Hf3SiO (Cmcm)

Hf3SiO was derived from Zr3SiO (Cmcm) by replacing Zr by Hf.

How was it computed?
Structure relaxed by r2SCAN in the program VASP. Relaxed separately: the machine-learned potential MACE-MPA-0.

Computing times, on virtual CPUs of a shared AMD EPYC server
Method | k-points | One run
r2SCAN (VASP) | 9×9×4 | 3.9 min on 6 CPUs
SCAN+rVV10 (VASP) | 9×9×4 | 6.2 min on 4 CPUs
MACE-MPA-0 | n/a | under 1 s on 1 CPU
One run is the wall time to compute the 10-atom cell from scratch, at fixed geometry with those k-points, plus any analysis of its bands, orbitals and charges, which differs between methods.

The density of states is a broadened average over interpolated bands, and can be 20% or more from the value at the Fermi level itself.

Where are the atoms?
Orthorhombic, Cmcm (No. 63), with a = 3.430 Å, b = 10.962 Å, c = 8.351 Å
O 4a (0, 0, 0)
Si 4c (0, 0.2579, 1/4)
Hf 4c (0, 0.0574, 3/4), 8f (0, 0.6409, 0.056)

What does the calculation predict?
Method | Formation energy (eV/atom) | Volume per atom (Å³) | Bulk modulus (GPa) | Density of states at E_F (states/eV per atom)
r2SCAN | −1.558 | 15.70 | n/a | 0.26
MACE-MPA-0 | −1.459 | 15.87 | 178 | n/a

It has no band gap in r2SCAN, and the states at the Fermi level are mainly Hf d.

What is known of its stability?
At 0 K, MACE-MPA-0 finds no imaginary vibration in a supercell of 80 atoms.